Relaxed structures: HgGaTeI

One point defect at a time was put into a sheet of HgGaTeI: Ga-on-Te antisite; Hg-on-I antisite. The perfect cell has 36 atoms. Its lattice was held, and the atoms relaxed.

A sheet of HgGaTeI, relaxed in r2SCAN (our DFT code):
36
Lattice="12.4822 0 0 -6.2411 10.8099 0 0 0 18.6278" pbc="T T F"
I 2.08 1.201 6.574
I 6.241 1.201 6.574
I 10.402 1.201 6.574
I 0 4.804 6.574
I 4.161 4.804 6.574
I 8.321 4.804 6.574
I -2.08 8.408 6.574
I 2.08 8.408 6.574
I 6.241 8.408 6.574
Hg 0 0 8.36
Hg 4.161 0 8.36
Hg 8.321 0 8.36
Hg -2.08 3.603 8.36
Hg 2.08 3.603 8.36
Hg 6.241 3.603 8.36
Hg -4.161 7.207 8.36
Hg 0 7.207 8.36
Hg 4.161 7.207 8.36
Ga 0 0 10.852
Ga 4.161 0 10.852
Ga 8.321 0 10.852
Ga -2.08 3.603 10.852
Ga 2.08 3.603 10.852
Ga 6.241 3.603 10.852
Ga -4.161 7.207 10.852
Ga 0 7.207 10.852
Ga 4.161 7.207 10.852
Te 0 2.402 12.078
Te 4.161 2.402 12.078
Te 8.321 2.402 12.078
Te -2.08 6.006 12.078
Te 2.08 6.006 12.078
Te 6.241 6.006 12.078
Te -4.161 9.609 12.078
Te 0 9.609 12.078
Te 4.161 9.609 12.078

A sheet of HgGaTeI, relaxed in PBEsol (our DFT code):
36
Lattice="12.3491 0 0 -6.1745 10.6946 0 0 0 18.6278" pbc="T T F"
I 2.058 1.188 6.597
I 6.175 1.188 6.597
I 10.291 1.188 6.597
I 0 4.753 6.597
I 4.116 4.753 6.597
I 8.233 4.753 6.597
I -2.058 8.318 6.597
I 2.058 8.318 6.597
I 6.175 8.318 6.597
Hg 0 0 8.351
Hg 4.116 0 8.351
Hg 8.233 0 8.351
Hg -2.058 3.565 8.351
Hg 2.058 3.565 8.351
Hg 6.175 3.565 8.351
Hg -4.116 7.13 8.351
Hg 0 7.13 8.351
Hg 4.116 7.13 8.351
Ga 0 0 10.837
Ga 4.116 0 10.837
Ga 8.233 0 10.837
Ga -2.058 3.565 10.837
Ga 2.058 3.565 10.837
Ga 6.175 3.565 10.837
Ga -4.116 7.13 10.837
Ga 0 7.13 10.837
Ga 4.116 7.13 10.837
Te 0 2.377 12.079
Te 4.116 2.377 12.079
Te 8.233 2.377 12.079
Te -2.058 5.941 12.079
Te 2.058 5.941 12.079
Te 6.175 5.941 12.079
Te -4.116 9.506 12.079
Te 0 9.506 12.079
Te 4.116 9.506 12.079

A sheet of HgGaTeI, relaxed in r2SCAN+D4 (our DFT code):
36
Lattice="12.4124 0 0 -6.2062 10.7495 0 0 0 18.6278" pbc="T T F"
I 2.069 1.194 6.571
I 6.206 1.194 6.571
I 10.344 1.194 6.571
I 0 4.778 6.571
I 4.137 4.778 6.571
I 8.275 4.778 6.571
I -2.069 8.361 6.571
I 2.069 8.361 6.571
I 6.206 8.361 6.571
Hg 0 0 8.364
Hg 4.137 0 8.364
Hg 8.275 0 8.364
Hg -2.069 3.583 8.364
Hg 2.069 3.583 8.364
Hg 6.206 3.583 8.364
Hg -4.137 7.166 8.364
Hg 0 7.166 8.364
Hg 4.137 7.166 8.364
Ga 0 0 10.85
Ga 4.137 0 10.85
Ga 8.275 0 10.85
Ga -2.069 3.583 10.85
Ga 2.069 3.583 10.85
Ga 6.206 3.583 10.85
Ga -4.137 7.166 10.85
Ga 0 7.166 10.85
Ga 4.137 7.166 10.85
Te 0 2.389 12.08
Te 4.137 2.389 12.08
Te 8.275 2.389 12.08
Te -2.069 5.972 12.08
Te 2.069 5.972 12.08
Te 6.206 5.972 12.08
Te -4.137 9.555 12.08
Te 0 9.555 12.08
Te 4.137 9.555 12.08

A sheet of HgGaTeI, relaxed in BLYP (SIESTA):
36
Lattice="13.1331 0 0 -6.5665 11.3736 0 0 0 18.6278" pbc="T T F"
I 2.189 1.264 6.52
I 6.567 1.264 6.52
I 10.944 1.264 6.52
I 0 5.055 6.52
I 4.378 5.055 6.52
I 8.755 5.055 6.52
I -2.189 8.846 6.52
I 2.189 8.846 6.52
I 6.567 8.846 6.52
Hg 0 0 8.298
Hg 4.378 0 8.298
Hg 8.755 0 8.298
Hg -2.189 3.791 8.298
Hg 2.189 3.791 8.298
Hg 6.567 3.791 8.298
Hg -4.378 7.582 8.298
Hg 0 7.582 8.298
Hg 4.378 7.582 8.298
Ga 0 0 10.899
Ga 4.378 0 10.899
Ga 8.755 0 10.899
Ga -2.189 3.791 10.899
Ga 2.189 3.791 10.899
Ga 6.567 3.791 10.899
Ga -4.378 7.582 10.899
Ga 0 7.582 10.899
Ga 4.378 7.582 10.899
Te 0 2.527 12.147
Te 4.378 2.527 12.147
Te 8.755 2.527 12.147
Te -2.189 6.319 12.147
Te 2.189 6.319 12.147
Te 6.567 6.319 12.147
Te -4.378 10.11 12.147
Te 0 10.11 12.147
Te 4.378 10.11 12.147

A neutral Ga-on-Te antisite in a sheet of HgGaTeI, 36-atom cell, spin-polarized, relaxed in r2SCAN (our DFT code):
36
Lattice="12.4822 0 0 -6.2411 10.8099 0 0 0 18.6278" pbc="T T F"
I 2.076 1.204 6.603
I 6.241 1.2 6.609
I 10.407 1.204 6.603
I 0 4.799 6.603
I 4.187 4.819 6.555
I 8.296 4.819 6.555
I -2.079 8.408 6.609
I 2.079 8.408 6.609
I 6.241 8.378 6.555
Hg 4.129 0.018 8.381
Hg 8.353 0.018 8.381
Hg 2.155 3.647 8.38
Hg 6.241 3.599 8.378
Hg 10.327 3.647 8.38
Hg -4.157 7.209 8.378
Hg 0 7.17 8.381
Hg 4.157 7.209 8.378
Hg 6.241 10.723 8.38
Ga 4.156 0.003 10.871
Ga 8.326 0.003 10.871
Ga 2.118 3.625 10.904
Ga 6.241 3.608 10.871
Ga 10.365 3.625 10.904
Ga 0 7.201 10.871
Ga 4.165 7.204 10.871
Ga 8.318 7.204 10.871
Ga 6.241 10.767 10.904
Ga 0 2.402 11.294
Te 4.173 2.405 12.106
Te 8.309 2.405 12.106
Te -2.089 6.015 12.106
Te 2.089 6.015 12.106
Te 6.241 6.006 12.099
Te -4.157 9.597 12.106
Te 0 9.609 12.091
Te 4.157 9.597 12.106

A neutral Ga-on-Te antisite in a sheet of HgGaTeI, 36-atom cell, spin-polarized, relaxed in PBEsol (our DFT code):
36
Lattice="12.3491 0 0 -6.1745 10.6946 0 0 0 18.6278" pbc="T T F"
I 2.049 1.194 6.628
I 6.175 1.186 6.635
I 10.301 1.194 6.628
I 0 4.742 6.628
I 4.143 4.768 6.574
I 8.206 4.768 6.574
I -2.056 8.319 6.635
I 2.056 8.319 6.635
I 6.175 8.287 6.574
Hg 4.085 0.018 8.372
Hg 8.264 0.018 8.372
Hg 2.128 3.605 8.376
Hg 6.175 3.571 8.362
Hg 10.221 3.605 8.376
Hg 0 7.094 8.372
Hg 4.121 7.127 8.362
Hg 8.228 7.127 8.362
Hg 6.175 10.614 8.376
Ga 4.112 0.003 10.855
Ga 8.237 0.003 10.855
Ga 2.108 3.594 10.893
Ga 6.175 3.572 10.85
Ga 10.241 3.594 10.893
Ga 0 7.124 10.855
Ga 4.122 7.126 10.85
Ga 8.227 7.126 10.85
Ga 6.175 10.637 10.893
Ga 0 2.377 11.283
Te 4.136 2.377 12.111
Te 8.213 2.377 12.111
Te 6.175 5.941 12.101
Te -2.068 5.958 12.111
Te 2.068 5.958 12.111
Te -4.107 9.489 12.111
Te 0 9.506 12.093
Te 4.107 9.489 12.111

A neutral Ga-on-Te antisite in a sheet of HgGaTeI, 36-atom cell, spin-polarized, relaxed in r2SCAN+D4 (our DFT code):
36
Lattice="12.4124 0 0 -6.2062 10.7495 0 0 0 18.6278" pbc="T T F"
I 4.164 4.793 6.549
I 8.249 4.793 6.549
I 6.206 8.33 6.549
I 2.063 1.198 6.604
I 6.206 1.193 6.607
I 10.35 1.198 6.604
I 0 4.77 6.604
I -2.067 8.362 6.607
I 2.067 8.362 6.607
Hg 4.107 0.018 8.385
Hg 8.306 0.018 8.385
Hg 2.149 3.629 8.384
Hg 6.206 3.58 8.38
Hg 10.264 3.629 8.384
Hg 0 7.131 8.385
Hg -4.135 7.168 8.38
Hg 4.135 7.168 8.38
Hg 6.206 10.657 8.384
Ga 4.133 0.002 10.869
Ga 8.279 0.002 10.869
Ga 2.109 3.607 10.901
Ga 6.206 3.587 10.868
Ga 10.303 3.607 10.901
Ga 0 7.161 10.869
Ga 4.141 7.164 10.868
Ga 8.271 7.164 10.868
Ga 6.206 10.703 10.901
Ga 0 2.389 11.286
Te 4.15 2.39 12.11
Te 8.262 2.39 12.11
Te -2.077 5.982 12.11
Te 2.077 5.982 12.11
Te 6.206 5.972 12.101
Te -4.133 9.543 12.11
Te 4.133 9.543 12.11
Te 0 9.555 12.095

A neutral Ga-on-Te antisite in a sheet of HgGaTeI, 36-atom cell, spin-polarized, relaxed in BLYP (SIESTA):
36
Lattice="13.1331 0 0 -6.5665 11.3736 0 0 0 18.6278" pbc="T T F"
I 2.186 1.265 6.527
I 10.947 1.265 6.527
I 0 5.052 6.527
I 4.398 5.066 6.507
I 8.736 5.066 6.507
I 6.567 8.823 6.507
I 6.567 1.265 6.557
I -2.19 8.845 6.557
I 2.19 8.845 6.557
Hg 4.344 0.019 8.306
Hg 8.789 0.019 8.306
Hg 2.228 3.814 8.325
Hg 6.567 3.803 8.312
Hg 10.905 3.814 8.325
Hg 0 7.544 8.306
Hg 4.388 7.576 8.312
Hg 8.745 7.576 8.312
Hg 6.567 11.328 8.325
Ga 4.375 0.002 10.904
Ga 8.758 0.002 10.904
Ga 6.567 3.802 10.914
Ga 0 7.579 10.904
Ga 4.387 7.577 10.914
Ga 8.746 7.577 10.914
Ga 2.22 3.809 10.968
Ga 10.913 3.809 10.968
Ga 6.567 11.338 10.968
Ga 0 2.527 11.464
Te 0 10.11 12.147
Te 4.397 2.527 12.172
Te 8.736 2.527 12.172
Te -2.198 6.335 12.172
Te 2.198 6.335 12.172
Te 6.567 6.319 12.175
Te -4.368 10.094 12.172
Te 4.368 10.094 12.172

A neutral Hg-on-I antisite in a sheet of HgGaTeI, 36-atom cell, relaxed in r2SCAN (our DFT code):
36
Lattice="12.4822 0 0 -6.2411 10.8099 0 0 0 18.6278" pbc="T T F"
I 6.22 1.207 6.496
I 10.423 1.207 6.496
I 0.005 4.783 6.496
I 4.155 4.783 6.496
I 8.321 4.804 6.502
I -2.096 8.423 6.496
I 2.08 8.408 6.508
I 6.257 8.423 6.496
Hg 2.08 1.201 6.955
Hg 6.263 3.616 8.334
Hg 10.38 3.616 8.334
Hg 0.03 7.224 8.346
Hg 4.131 7.224 8.346
Hg 8.321 7.181 8.334
Hg 2.08 10.776 8.346
Hg 2.08 3.859 8.409
Hg -1.859 10.682 8.409
Hg 6.02 10.682 8.409
Ga 6.244 3.605 10.836
Ga 10.399 3.605 10.836
Ga 8.321 7.203 10.836
Ga 8.321 0.003 10.858
Ga 2.08 3.61 10.914
Ga -0.002 7.205 10.858
Ga 4.163 7.205 10.858
Ga -2.075 10.807 10.914
Ga 6.236 10.807 10.914
Te -0.018 2.413 12.092
Te 4.179 2.413 12.092
Te 8.321 2.406 12.061
Te -2.083 6.004 12.061
Te 2.08 6.032 12.097
Te 6.244 6.004 12.061
Te -4.161 9.588 12.092
Te 0.023 9.595 12.097
Te 4.138 9.595 12.097

A neutral Hg-on-I antisite in a sheet of HgGaTeI, 36-atom cell, relaxed in PBEsol (our DFT code):
36
Lattice="12.3491 0 0 -6.1745 10.6946 0 0 0 18.6278" pbc="T T F"
I 6.175 1.198 6.516
I 10.29 1.198 6.516
I -0.008 4.749 6.516
I 4.125 4.749 6.516
I 8.233 4.753 6.516
I -2.066 8.313 6.516
I 2.058 8.318 6.536
I 6.182 8.313 6.516
Hg 2.058 1.188 7.119
Hg 6.198 3.579 8.316
Hg 10.267 3.579 8.316
Hg 0.027 7.145 8.338
Hg 4.089 7.145 8.338
Hg 8.233 7.102 8.316
Hg 2.058 10.663 8.338
Hg 2.058 3.837 8.393
Hg -1.822 10.559 8.393
Hg 5.939 10.559 8.393
Ga 8.233 0 10.841
Ga 6.178 3.567 10.811
Ga 10.288 3.567 10.811
Ga 0 7.13 10.841
Ga 4.116 7.13 10.841
Ga 8.233 7.126 10.811
Ga 2.058 3.584 10.893
Ga -2.042 10.685 10.893
Ga 6.158 10.685 10.893
Te -0.02 2.388 12.084
Te 4.137 2.388 12.084
Te 8.233 2.382 12.056
Te -2.063 5.939 12.056
Te 6.179 5.939 12.056
Te 2.058 5.976 12.106
Te -4.116 9.483 12.084
Te 0.03 9.489 12.106
Te 4.087 9.489 12.106

A neutral Hg-on-I antisite in a sheet of HgGaTeI, 36-atom cell, relaxed in r2SCAN+D4 (our DFT code):
36
Lattice="12.4124 0 0 -6.2062 10.7495 0 0 0 18.6278" pbc="T T F"
I 6.186 1.201 6.492
I 10.364 1.201 6.492
I 0.004 4.756 6.492
I 4.133 4.756 6.492
I 8.275 4.778 6.499
I -2.085 8.375 6.492
I 2.069 8.361 6.507
I 6.222 8.375 6.492
Hg 2.069 1.194 6.965
Hg 6.229 3.596 8.337
Hg 10.321 3.596 8.337
Hg 8.275 7.14 8.337
Hg 0.028 7.182 8.348
Hg 4.11 7.182 8.348
Hg 2.069 10.717 8.348
Hg 2.069 3.837 8.411
Hg -1.849 10.622 8.411
Hg 5.986 10.622 8.411
Ga 6.209 3.585 10.833
Ga 10.341 3.585 10.833
Ga 8.275 7.163 10.833
Ga 8.275 0.003 10.854
Ga 2.069 3.59 10.91
Ga -0.002 7.165 10.854
Ga 4.14 7.165 10.854
Ga -2.063 10.746 10.91
Ga 6.2 10.746 10.91
Te -0.018 2.399 12.095
Te 4.155 2.399 12.095
Te 8.275 2.392 12.064
Te -2.072 5.97 12.064
Te 2.069 5.999 12.1
Te 6.209 5.97 12.064
Te -4.137 9.534 12.095
Te 0.023 9.542 12.1
Te 4.114 9.542 12.1

A neutral Hg-on-I antisite in a sheet of HgGaTeI, 36-atom cell, relaxed in BLYP (SIESTA):
36
Lattice="13.1331 0 0 -6.5665 11.3736 0 0 0 18.6278" pbc="T T F"
I 6.526 1.269 6.45
I 10.985 1.269 6.45
I 0.016 5.017 6.45
I 4.362 5.017 6.45
I -2.214 8.879 6.45
I 6.591 8.879 6.45
I 8.755 5.055 6.47
I 2.189 8.846 6.451
Hg 2.189 1.264 6.739
Hg 6.575 3.796 8.276
Hg 10.936 3.796 8.276
Hg 0.018 7.593 8.274
Hg 4.359 7.593 8.274
Hg 8.755 7.573 8.276
Hg 2.189 11.352 8.274
Hg 2.189 4.024 8.387
Hg -1.987 11.257 8.387
Hg 6.365 11.257 8.387
Ga 8.755 0.01 10.893
Ga 6.576 3.797 10.885
Ga 10.935 3.797 10.885
Ga -0.009 7.577 10.893
Ga 4.387 7.577 10.893
Ga 8.755 7.571 10.885
Ga 0.008 0.004 10.999
Ga 4.37 0.004 10.999
Ga 2.189 3.782 10.999
Te 8.755 2.531 12.121
Te -2.192 6.317 12.121
Te 2.189 6.346 12.137
Te 6.569 6.317 12.121
Te 0.024 10.096 12.137
Te 4.354 10.096 12.137
Te -0.029 2.544 12.168
Te 4.407 2.544 12.168
Te -4.378 10.076 12.168
